Relaxed structures: WO3

Shear strain was applied to WO3 between [010] and [001]. The strain is the decrease of the right angle between them, in hundredths of a radian. Only the atoms relaxed in the strained cells.

WO3 (P21/c), relaxed in HSE06:
{"group": "P2_1/c", "cell": {"a": 7.64, "b": 7.486, "c": 10.826, "beta": 134.73}, "sites": [["O", "4e", 0.0117, 0.2481, 0.7698], ["O", "4e", 0.2453, 0.5188, 0.4965], ["O", "4e", 0.2522, 0.5184, 0.0037], ["O", "4e", 0.2524, 0.0097, 0.7561], ["O", "4e", 0.2595, 0.0091, 0.256], ["O", "4e", 0.4903, 0.2482, 0.73], ["W", "4e", 0.0507, 0.0117, 0.278], ["W", "4e", 0.4958, 0.0102, 0.222]]}

WO3 (P21/c), relaxed in r2SCAN:
{"group": "P2_1/c", "cell": {"a": 7.627, "b": 7.462, "c": 10.763, "beta": 134.7}, "sites": [["O", "4e", 0.0257, 0.2475, 0.2381], ["O", "4e", 0.2432, 0.5372, 0.7475], ["O", "4e", 0.252, 0.5367, 0.2474], ["O", "4e", 0.2522, 0.013, 0.4955], ["O", "4e", 0.2612, 0.0129, 0.0044], ["O", "4e", 0.4753, 0.2476, 0.7632], ["W", "4e", 0.0501, 0.0117, 0.7723], ["W", "4e", 0.4957, 0.0097, 0.2736]]}

WO3 (P21/c), +1.5% shear strain between [010] and [001], relaxed in HSE06:
{"group": "P-1", "cell": {"a": 5.333, "b": 5.389, "c": 7.686, "alpha": 90.41, "beta": 90.44, "gamma": 91.68}, "sites": [["O", "2i", 0.0003, 0.4957, 0.2668], ["O", "2i", 0.0076, 0.0075, 0.7606], ["O", "2i", 0.241, 0.7287, 0.0037], ["O", "2i", 0.2602, 0.773, 0.504], ["O", "2i", 0.487, 0.0078, 0.233], ["O", "2i", 0.494, 0.4946, 0.7393], ["W", "2i", 0.2388, 0.7814, 0.778], ["W", "2i", 0.2634, 0.7199, 0.2778]]}

WO3 (P21/c), +1.5% shear strain between [010] and [001], relaxed in PBEsol:
{"group": "P-1", "cell": {"a": 5.332, "b": 5.389, "c": 7.624, "alpha": 90.18, "beta": 90.67, "gamma": 91.09}, "sites": [["O", "2i", 0.0065, 0.0137, 0.7576], ["O", "2i", 0.0069, 0.4873, 0.28], ["O", "2i", 0.2262, 0.7165, 0.0046], ["O", "2i", 0.2752, 0.7844, 0.505], ["O", "2i", 0.4872, 0.4955, 0.7421], ["O", "2i", 0.4875, 0.0048, 0.2196], ["W", "2i", 0.2426, 0.7821, 0.7753], ["W", "2i", 0.2603, 0.7186, 0.2752]]}

WO3 (P21/c), +1.5% shear strain between [010] and [001], relaxed in r2SCAN:
{"group": "P-1", "cell": {"a": 5.291, "b": 5.347, "c": 7.567, "alpha": 89.7, "beta": 88.85, "gamma": 88.24}, "sites": [["O", "2i", 0.027, 0.5325, 0.711], ["O", "2i", 0.0287, 0.9657, 0.2311], ["O", "2i", 0.2274, 0.3029, 0.9955], ["O", "2i", 0.2743, 0.197, 0.4952], ["O", "2i", 0.466, 0.9752, 0.7887], ["O", "2i", 0.4661, 0.525, 0.2688], ["W", "2i", 0.242, 0.2153, 0.2225], ["W", "2i", 0.2666, 0.2822, 0.7225]]}

WO3 (P21/c), +3% shear strain between [010] and [001], relaxed in HSE06:
{"group": "P-1", "cell": {"a": 7.471, "b": 7.686, "c": 7.692, "alpha": 90.01, "beta": 91.21, "gamma": 91.22}, "sites": [["O", "2i", 0.0008, 0.2438, 0.5033], ["O", "2i", 0.0009, 0.2565, 0.0033], ["O", "2i", 0.0184, 0.9969, 0.7618], ["O", "2i", 0.0207, 0.5036, 0.2617], ["O", "2i", 0.2479, 0.2294, 0.2483], ["O", "2i", 0.2486, 0.2697, 0.7479], ["O", "2i", 0.2515, 0.7298, 0.7492], ["O", "2i", 0.2518, 0.7708, 0.2494], ["O", "2i", 0.4792, 0.4965, 0.2451], ["O", "2i", 0.4821, 0.0029, 0.7455], ["O", "2i", 0.4985, 0.2403, 0.9964], ["O", "2i", 0.499, 0.26, 0.4965], ["W", "2i", 0.0083, 0.7237, 0.7236], ["W", "2i", 0.0091, 0.7765, 0.2236], ["W", "2i", 0.4898, 0.2222, 0.2246], ["W", "2i", 0.491, 0.2774, 0.7247]]}

WO3 (P21/c), +3% shear strain between [010] and [001], relaxed in PBEsol:
{"group": "P-1", "cell": {"a": 7.509, "b": 7.625, "c": 7.653, "alpha": 90.34, "beta": 91.21, "gamma": 91.21}, "sites": [["O", "2i", 0.0003, 0.7368, 0.9953], ["O", "2i", 0.0007, 0.2375, 0.5045], ["O", "2i", 0.0285, 0.9958, 0.7664], ["O", "2i", 0.0305, 0.5051, 0.2666], ["O", "2i", 0.2464, 0.2191, 0.2476], ["O", "2i", 0.2472, 0.2799, 0.7488], ["O", "2i", 0.2528, 0.7201, 0.7483], ["O", "2i", 0.2534, 0.7806, 0.2501], ["O", "2i", 0.4696, 0.4949, 0.2388], ["O", "2i", 0.4716, 0.0042, 0.7396], ["O", "2i", 0.4981, 0.2639, 0.4951], ["O", "2i", 0.4991, 0.2359, 0.9949], ["W", "2i", 0.0107, 0.7263, 0.7265], ["W", "2i", 0.0115, 0.7739, 0.2268], ["W", "2i", 0.4878, 0.224, 0.2282], ["W", "2i", 0.4886, 0.2753, 0.7285]]}

WO3 (P21/c), +3% shear strain between [010] and [001], relaxed in r2SCAN:
{"group": "P-1", "cell": {"a": 7.406, "b": 7.567, "c": 7.637, "alpha": 91.01, "beta": 91.2, "gamma": 91.21}, "sites": [["O", "2i", 0.0031, 0.777, 0.4959], ["O", "2i", 0.0039, 0.2791, 0.0051], ["O", "2i", 0.0411, 0.9958, 0.7823], ["O", "2i", 0.0432, 0.506, 0.2835], ["O", "2i", 0.247, 0.2083, 0.2515], ["O", "2i", 0.248, 0.2914, 0.7456], ["O", "2i", 0.2519, 0.7074, 0.7514], ["O", "2i", 0.2529, 0.7925, 0.2466], ["O", "2i", 0.4572, 0.4949, 0.2231], ["O", "2i", 0.4587, 0.0036, 0.7252], ["O", "2i", 0.4964, 0.7202, 0.5049], ["O", "2i", 0.4968, 0.2192, 0.9945], ["W", "2i", 0.0067, 0.7757, 0.2222], ["W", "2i", 0.0069, 0.7239, 0.7219], ["W", "2i", 0.4921, 0.2197, 0.2268], ["W", "2i", 0.4937, 0.2792, 0.7271]]}

WO3 (P21/c), +4.5% shear strain between [010] and [001], relaxed in HSE06:
{"group": "P-1", "cell": {"a": 7.472, "b": 7.687, "c": 7.692, "alpha": 90.0, "beta": 91.82, "gamma": 91.83}, "sites": [["O", "2i", 0.0107, 0.7622, 0.4973], ["O", "2i", 0.0131, 0.2632, 0.0033], ["O", "2i", 0.0163, 0.9971, 0.7681], ["O", "2i", 0.0191, 0.5038, 0.2681], ["O", "2i", 0.2479, 0.2315, 0.2593], ["O", "2i", 0.2484, 0.2669, 0.7363], ["O", "2i", 0.2516, 0.7322, 0.761], ["O", "2i", 0.2518, 0.7688, 0.2384], ["O", "2i", 0.4808, 0.4969, 0.2393], ["O", "2i", 0.4851, 0.0027, 0.7402], ["O", "2i", 0.4859, 0.2345, 0.9965], ["O", "2i", 0.49, 0.7343, 0.5033], ["W", "2i", 0.0084, 0.7759, 0.2224], ["W", "2i", 0.0091, 0.7243, 0.7234], ["W", "2i", 0.4882, 0.222, 0.2252], ["W", "2i", 0.4916, 0.2774, 0.7244]]}

WO3 (P21/c), +4.5% shear strain between [010] and [001], relaxed in PBEsol:
{"group": "P-1", "cell": {"a": 7.51, "b": 7.625, "c": 7.654, "alpha": 90.33, "beta": 91.81, "gamma": 91.82}, "sites": [["O", "2i", 0.0036, 0.7675, 0.4958], ["O", "2i", 0.005, 0.2686, 0.0046], ["O", "2i", 0.0277, 0.9961, 0.7717], ["O", "2i", 0.0304, 0.5052, 0.2719], ["O", "2i", 0.2464, 0.2196, 0.252], ["O", "2i", 0.2475, 0.279, 0.7437], ["O", "2i", 0.2524, 0.7209, 0.753], ["O", "2i", 0.2533, 0.7801, 0.2458], ["O", "2i", 0.4695, 0.495, 0.2338], ["O", "2i", 0.4728, 0.0038, 0.735], ["O", "2i", 0.4938, 0.2311, 0.9949], ["O", "2i", 0.4975, 0.7313, 0.5048], ["W", "2i", 0.0103, 0.7267, 0.726], ["W", "2i", 0.0106, 0.7736, 0.2259], ["W", "2i", 0.4875, 0.2236, 0.2283], ["W", "2i", 0.4894, 0.2755, 0.7284]]}

WO3 (P21/c), +4.5% shear strain between [010] and [001], relaxed in r2SCAN:
{"group": "P-1", "cell": {"a": 7.407, "b": 7.568, "c": 7.638, "alpha": 91.0, "beta": 91.8, "gamma": 91.81}, "sites": [["O", "2i", 0.0245, 0.7807, 0.4967], ["O", "2i", 0.0248, 0.2839, 0.0052], ["O", "2i", 0.0347, 0.9966, 0.786], ["O", "2i", 0.0357, 0.5056, 0.288], ["O", "2i", 0.2473, 0.2153, 0.2708], ["O", "2i", 0.2475, 0.2839, 0.7254], ["O", "2i", 0.2521, 0.715, 0.7725], ["O", "2i", 0.2525, 0.7845, 0.2268], ["O", "2i", 0.4635, 0.495, 0.2183], ["O", "2i", 0.4666, 0.0031, 0.7212], ["O", "2i", 0.474, 0.2138, 0.9942], ["O", "2i", 0.477, 0.7158, 0.5044], ["W", "2i", 0.0048, 0.7731, 0.22], ["W", "2i", 0.0079, 0.7263, 0.7206], ["W", "2i", 0.4905, 0.2205, 0.2258], ["W", "2i", 0.4949, 0.2781, 0.725]]}
